Relaxed structures: Hf2Ir

Films of Hf2Ir with (001) faces were cut to different thicknesses. Each has the bulk's composition, and bare surfaces. The in-plane lattice was held at the bulk's, and all atoms relaxed.

Hf2Ir (I4/mmm), relaxed in PBEsol (VASP):
{"group": "I4/mmm", "cell": {"a": 3.24, "c": 10.378}, "sites": [["Hf", "4e", 0, 0, 0.3441], ["Ir", "2a", 0, 0, 0]]}

The (001) surface of Hf2Ir (I4/mmm), 5.2 Å film, relaxed in r2SCAN (VASP):
3
Lattice="3.237 0 0 0 3.237 0 0 0 16.2361" pbc="T T F"
Hf 0 0 6.634
Ir 1.618 1.618 8.118
Hf 0 0 9.602

The (001) surface of Hf2Ir (I4/mmm), 5.2 Å film, relaxed in PBEsol (VASP):
3
Lattice="3.2396 0 0 0 3.2396 0 0 0 16.2361" pbc="T T F"
Hf 0 0 6.652
Ir 1.62 1.62 8.118
Hf 0 0 9.584

The (001) surface of Hf2Ir (I4/mmm), 10.4 Å film, relaxed in r2SCAN (VASP):
6
Lattice="3.237 0 0 0 3.237 0 0 0 21.4251" pbc="T T F"
Hf 0 0 6.514
Ir 1.618 1.618 7.916
Hf 0 0 9.698
Hf 1.618 1.618 11.727
Ir 0 0 13.509
Hf 1.618 1.618 14.911

The (001) surface of Hf2Ir (I4/mmm), 10.4 Å film, relaxed in PBEsol (VASP):
6
Lattice="3.2396 0 0 0 3.2396 0 0 0 21.4251" pbc="T T F"
Hf 0 0 6.589
Ir 1.62 1.62 7.993
Hf 0 0 9.712
Hf 1.62 1.62 11.713
Ir 0 0 13.432
Hf 1.62 1.62 14.836

The (001) surface of Hf2Ir (I4/mmm), 15.6 Å film, relaxed in r2SCAN (VASP):
9
Lattice="3.237 0 0 0 3.237 0 0 0 26.6141" pbc="T T F"
Hf 0 0 6.439
Ir 1.618 1.618 7.825
Hf 0 0 9.625
Hf 1.618 1.618 11.64
Ir 0 0 13.307
Hf 1.618 1.618 14.974
Hf 0 0 16.989
Ir 1.618 1.618 18.79
Hf 0 0 20.175

The (001) surface of Hf2Ir (I4/mmm), 15.6 Å film, relaxed in PBEsol (VASP):
9
Lattice="3.2396 0 0 0 3.2396 0 0 0 26.6141" pbc="T T F"
Hf 0 0 6.569
Ir 1.62 1.62 7.96
Hf 0 0 9.692
Hf 1.62 1.62 11.678
Ir 0 0 13.307
Hf 1.62 1.62 14.936
Hf 0 0 16.922
Ir 1.62 1.62 18.654
Hf 0 0 20.046

The (001) surface of Hf2Ir (I4/mmm), 20.8 Å film, relaxed in r2SCAN (VASP):
12
Lattice="3.237 0 0 0 3.237 0 0 0 31.8032" pbc="T T F"
Hf 0 0 6.38
Ir 1.618 1.618 7.761
Hf 0 0 9.567
Hf 1.618 1.618 11.585
Ir 0 0 13.241
Hf 1.618 1.618 14.902
Hf 0 0 16.901
Ir 1.618 1.618 18.562
Hf 0 0 20.218
Hf 1.618 1.618 22.236
Ir 0 0 24.042
Hf 1.618 1.618 25.423

The (001) surface of Hf2Ir (I4/mmm), 20.8 Å film, relaxed in PBEsol (VASP):
12
Lattice="3.2396 0 0 0 3.2396 0 0 0 31.8032" pbc="T T F"
Hf 0 0 6.57
Ir 1.62 1.62 7.953
Hf 0 0 9.694
Hf 1.62 1.62 11.675
Ir 0 0 13.299
Hf 1.62 1.62 14.918
Hf 0 0 16.885
Ir 1.62 1.62 18.504
Hf 0 0 20.128
Hf 1.62 1.62 22.11
Ir 0 0 23.85
Hf 1.62 1.62 25.233
